Crystal record: SrCaMgSi7 (P-4m2)

SrCaMgSi7 was modelled from Sr2MgGa7 (P-4m2) by making a 2 + 2 superlattice of Sr and Ca (001) planes, then replacing Ga by Si.

How was it computed?
VASP relaxed the cell in r2SCAN, with PBE PAW potentials (Mg, Si, Ca_sv, Sr_sv), a 450 eV cutoff, Gaussian smearing of 0.1 eV. A copy was also relaxed with PBEsol (GPAW).

Computing times, on virtual CPUs of a shared Intel Xeon server
Method | k-points | One run
r2SCAN (VASP) | 8×8×2 | not given
PBEsol (GPAW) | 8×8×2 | 3.2 min on 8 CPUs
One run is the wall time to compute the 20-atom cell from scratch, at fixed geometry with those k-points, plus any analysis of its bands, orbitals and charges, which differs between methods.

A machine-learned potential finds that this structure, once disturbed, distorts and gains at least 5 meV per atom. The density of states is a broadened average over interpolated bands, and can be 20% or more from the value at the Fermi level itself.

Where are the atoms?
The crystal is tetragonal (P-4m2). Its primitive cell in extended XYZ format, in Å:
20
Lattice="4.5591 0 0 0 4.5591 0 0 0 19.1154" pbc="T T T"
Mg 0 0 0.106
Mg 0 0 9.452
Si 2.28 2.28 0.157
Si 2.28 2.28 9.4
Si 2.28 2.28 4.779
Si 2.28 2.28 14.337
Si 0 0 4.779
Si 0 0 14.337
Si 0 2.28 5.72
Si 0 2.28 15.297
Si 2.28 0 3.838
Si 2.28 0 13.376
Si 0 2.28 8.163
Si 0 2.28 17.914
Si 2.28 0 1.394
Si 2.28 0 10.759
Ca 0 2.28 2.555
Ca 2.28 0 7.002
Sr 0 2.28 11.971
Sr 2.28 0 16.702

What does the calculation predict?
Property | Method and value
Formation energy (eV/atom) | r2SCAN gives −0.078, PBEsol gives −0.158
Volume per atom (Å³) | r2SCAN gives 19.87, PBEsol gives 19.57
Density of states within 0.4 eV of E_F (states/eV per atom) | r2SCAN gives 0.29, PBEsol gives 0.32

It has no band gap in r2SCAN, and the states at the Fermi level are mainly Si p and Si s. With 10×10×3 k-points in place of 8×8×2, r2SCAN gives a density of states within 0.4 eV of E_F of 0.33 states/eV per atom.

What is known of its stability?
At 0 K, the machine-learned potential PET-OMat-S finds it unstable, with imaginary vibration at the zone centre (down to 52i cm⁻¹).